Trigonal Sn2CdZn2Te5 from first principles

Sn2CdZn2Te5 was modelled from Pb2CdZn2Te5 (R3m; itself made from PbTe by substitution) by replacing Pb by Sn.

The geometry is from PBE (VASP, 500 eV cutoff) under symmetry constraints. Values from the machine-learned potential PET-OMAD-S follow a separate relaxation.

Computing times, on virtual CPUs of a shared server
Method | k-points | One run
PBE (VASP) | 8×8×8 | 1.7 min on 16 CPUs
r2SCAN (VASP) | 8×8×8 | 13 min on 16 CPUs
PET-OMAD-S | n/a | under 1 s on 1 CPU
One run is the wall time to compute the 10-atom cell from scratch, at fixed geometry with those k-points, plus any analysis of its bands, orbitals and charges, which differs between methods.

A machine-learned potential finds that this structure, once disturbed, distorts and gains at least 140 meV per atom. The density of states is a broadened average over interpolated bands, and can be 20% or more from the value at the Fermi level itself.

Trigonal, R3m (No. 160, hexagonal axes), with a = 4.309 Å, c = 53.021 Å
Zn 3a (0, 0, 0.6931), 3a (0, 0, 0.3002)
Cd 3a (0, 0, 0.9050)
Te 3a (0, 0, 0.0006), 3a (0, 0, 0.3935), 3a (0, 0, 0.7996), 3a (0, 0, 0.2055), 3a (0, 0, 0.6059)
Sn 3a (0, 0, 0.0946), 3a (0, 0, 0.5020)

Property | PBE | PET-OMAD-S
Formation energy (eV/atom) | −0.231 | −0.230
Volume per atom (Å³) | 28.42 | 26.57
Density of states at E_F (states/eV per atom) | 0.25 | n/a

It has no band gap in PBE. With 11×11×11 k-points in place of 8×8×8, PBE gives a density of states at E_F of 0.21 states/eV per atom. Local-orbital PBE in the program CP2K has no result, as its relaxation didn't settle in 14 steps. Local-orbital BLYP in the program SIESTA has no result, as it relaxes the crystal to another structure.

At 0 K, PET-OMAD-S finds a vibration that is very soft or unstable.